Be3HgMgZnTe6 (Cm)

Be3HgMgZnTe6 was modelled from Be3HgZn2Te6 (P3m1; itself made from ZnTe by substitution) by replacing 50% of the Zn by Mg in an ordered pattern.

Method
HSE06: hybrid DFT, gave the structure
r2SCAN: meta-GGA DFT, relaxed for itself

Computing times, on virtual CPUs of a shared AMD EPYC server
Method | k-points | One run
HSE06 | 5×5×5 | 2.1 min on 16 CPUs
r2SCAN | 5×5×5 | 2.3 min on 6 CPUs
r2SCAN+SOC | 5×5×5 | 1.7 min on 16 CPUs
HSEsol | 4×4×4 | 1.7 min on 16 CPUs
One run is the wall time to compute the 24-atom cell from scratch, at fixed geometry with those k-points, plus any analysis of its bands, orbitals and charges, which differs between methods. Semilocal runs correct the energies, forces and stresses of HSEsol for a coarse k-mesh, and a single run's time leaves them out.

Spin-orbit coupling is left out of the properties listed below, though the crystal holds Hg and Te. A review of the runs doubts the harmonic-mean hole mass from HSEsol, as a threshold in the analysis may have set a very small gap to zero, or decided whether a gap counts as direct.

Properties
Method | Band gap (eV) | Formation energy (eV/atom) | Volume per atom (Å³) | Harmonic-mean hole mass (m_e)
HSE06 | 1.63 | −0.486 | 27.26 | 0.43
r2SCAN | 1.24 | −0.455 | 27.42 | 0.46

In HSE06 the gap is direct in this ordered cell. PBEsol in a DFT program disagrees on the formation energy, giving −0.326 eV/atom.

Structure
The crystal is monoclinic, Cm (No. 8), with a = 43.063 Å, b = 4.221 Å, c = 7.301 Å, β = 99.6°. Its sites are Be 2a (0.4956, 0, 0.827), 2a (0.9965, 0, 0.326), 2a (0.9207, 0, 0.586), 2a (0.4208, 0, 0.086), 2a (0.7507, 0, 0.418), 2a (0.2499, 0, 0.919); Mg 2a (0.1654, 0, 0.499), 2a (0.0783, 0, 0.752); Zn 2a (0.6690, 0, 0.008), 2a (0.5776, 0, 0.238); Te 2a (0.4381, 0, 0.771), 2a (0.9387, 0, 0.270), 2a (0.8636, 0, 0.530), 2a (0.3637, 0, 0.031), 2a (0.2676, 0, 0.603), 2a (0.7675, 0, 0.101), 2a (0.6935, 0, 0.359), 2a (0.1922, 0, 0.866), 2a (0.1007, 0, 0.425), 2a (0.6065, 0, 0.947), 2a (0.5148, 0, 0.177), 2a (0.0131, 0, 0.679); Hg 2a (0.3328, 0, 0.667), 2a (0.8327, 0, 0.166).